Relaxed structures: SrTiO3

In SrTiO3 at 3 GPa, every Sr atom was replaced by Zn, Ge or Ba. Each began in the structure of SrTiO3, and the atoms and the lattice relaxed at 3 GPa within its symmetry.

ZnTiO3 (Pm-3m), at 3 GPa, relaxed in PBE (VASP):
{"group": "Pm-3m", "cell": {"a": 3.822}, "sites": [["O", "3c", 0, 0.5, 0.5], ["Ti", "1b", 0.5, 0.5, 0.5], ["Zn", "1a", 0, 0, 0]]}

GeTiO3 (Pm-3m), at 3 GPa, relaxed in PBE (VASP):
{"group": "Pm-3m", "cell": {"a": 3.862}, "sites": [["Ge", "1a", 0, 0, 0], ["O", "3c", 0, 0.5, 0.5], ["Ti", "1b", 0.5, 0.5, 0.5]]}

BaTiO3 (Pm-3m), at 3 GPa, relaxed in PBE (VASP):
{"group": "Pm-3m", "cell": {"a": 4.009}, "sites": [["Ba", "1a", 0, 0, 0], ["O", "3c", 0, 0.5, 0.5], ["Ti", "1b", 0.5, 0.5, 0.5]]}
